Al6NP3As2 (Pm)

Al6NP3As2 was derived from Ga6NP3As2 (Pm; itself made from GaP by substitution) by replacing Ga by Al.

Method
VASP relaxed the cell in r2SCAN, with PBE PAW potentials (N, Al, P, As), a 520 eV cutoff, Gaussian smearing of 0.02 eV. That geometry also served for the hybrid HSE06 (VASP). A copy was also relaxed with PBEsol (VASP).

Computing times, on virtual CPUs of a shared Intel Xeon server
Method | k-points | One run
r2SCAN (VASP) | 4×7×3 | 3.4 min on 2 CPUs
PBEsol (VASP) | 4×7×3 | 3.2 min on 1 CPU
mTASK (VASP) | 4×7×3 | 6.9 min on 1 CPU
PBE0 (VASP) | 2×4×2 | 7 min on 2 CPUs
HSE06 (VASP) | 2×4×2 | 6.2 min on 2 CPUs
One run is the wall time to compute the 12-atom cell from scratch, at fixed geometry with those k-points, plus any analysis of its bands, orbitals and charges, which differs between methods.

The formation energy's elemental references include orthorhombic P.

Properties
Property | r2SCAN | HSE06 | PBEsol
Band gap (eV) | 0.51 | 0.85 | 0.04
Formation energy (eV/atom) | −0.690 | n/a | −0.528
Volume per atom (Å³) | 19.19 | n/a | 19.17
Harmonic-mean electron mass (m_e) | 0.227 | n/a | n/a

In r2SCAN the gap is direct; the valence edge is mainly As p and P p. PBE0 typically makes a semiconductor's gap 0.5 eV too wide. The hybrid PBE0 in the program VASP disagrees on the band gap, giving 1.52 eV. mTASK in the program VASP disagrees on the band gap, giving 1.34 eV.

Stability
At 0 K, the machine-learned potential PET-MAD-S 1.6 finds no imaginary vibration in a supercell of 48 atoms.

Structure
The crystal is monoclinic (Pm). Its primitive cell in extended XYZ format, in Å:
12
Lattice="6.5483 0 0.0275 0 3.7921 0 0.0388 0 9.2733" pbc="T T T"
N 3.262 1.896 6.984
P 4.305 0 4.067
P 0.031 0 6.939
P 2.271 0 0.586
Al 0.079 0 9.262
Al 1.392 1.896 6.337
Al 2.269 0 2.947
Al 3.292 1.896 8.904
Al 4.146 0 6.411
Al 5.4 1.896 3.266
As 5.383 1.896 0.825
As 1.163 1.896 3.887